Computed properties of Ag3Cu2Al3 (P3m1)

The starting structure is that of Ag (P6_3/mmc), with 1/4 of the Ag replaced by Cu and 3/8 of the Ag replaced by Al in one ordered arrangement.

The geometry is from r2SCAN (our DFT code, 500 eV cutoff) under symmetry constraints. Single-point runs followed with the hybrid HSE06 (our DFT code). Values from PBEsol (our DFT code) follow a separate relaxation.

Computing times, on virtual CPUs of a shared AMD EPYC server
Method | k-points | One run
r2SCAN (our DFT code) | 16×16×2 | 77 s on 1 CPU
r2SCAN (VASP) | 16×16×2 | not given
PBEsol (our DFT code) | 16×16×2 | 55 s on 1 CPU
r2SCAN+D4 (our DFT code) | 16×16×2 | 2.6 min on 1 CPU
MS-B86bl (VASP) | 16×16×2 | not given
HSE06 (our DFT code) | 15×15×2 | 51 s on 8 CPUs
One run is the wall time to compute the 8-atom cell from scratch, at fixed geometry with those k-points, plus any analysis of its bands, orbitals and charges, which differs between methods.

HSE06 tends to make a metal's bands too wide and its moments too large, so a GGA is often nearer to measurement. The density of states is a broadened average over interpolated bands, and can be 20% or more from the value at the Fermi level itself.

Formation energy (eV/atom): r2SCAN gives 0.032, PBEsol gives 0.007
Volume per atom (Å³): r2SCAN gives 15.28, PBEsol gives 15.06
Bulk modulus (GPa): PBEsol gives 114
Density of states at E_F (states/eV per atom): r2SCAN gives 0.29, HSE06 gives 0.22, PBEsol gives 0.32
Highest phonon at Γ (cm⁻¹): PBEsol gives 326

It has no band gap in r2SCAN. It has none in HSE06 either.

At 0 K, PBEsol finds no imaginary vibration at the zone centre. In r2SCAN it is unstable against its elements.

data_Ag3Cu2Al3
_symmetry_space_group_name_H-M 'P3m1'
_symmetry_Int_Tables_number 156
_cell_length_a 2.844
_cell_length_b 2.844
_cell_length_c 17.456
_cell_angle_alpha 90
_cell_angle_beta 90
_cell_angle_gamma 120
loop_
_atom_site_label
_atom_site_fract_x
_atom_site_fract_y
_atom_site_fract_z
Al1 0.3333 0.6667 0.9994
Al2 0.3333 0.6667 0.7385
Al3 0.6667 0.3333 0.6096
Cu1 0 0 0.3902
Cu2 0.3333 0.6667 0.4989
Ag1 0.3333 0.6667 0.2668
Ag2 0.6667 0.3333 0.1277
Ag3 0 0 0.8688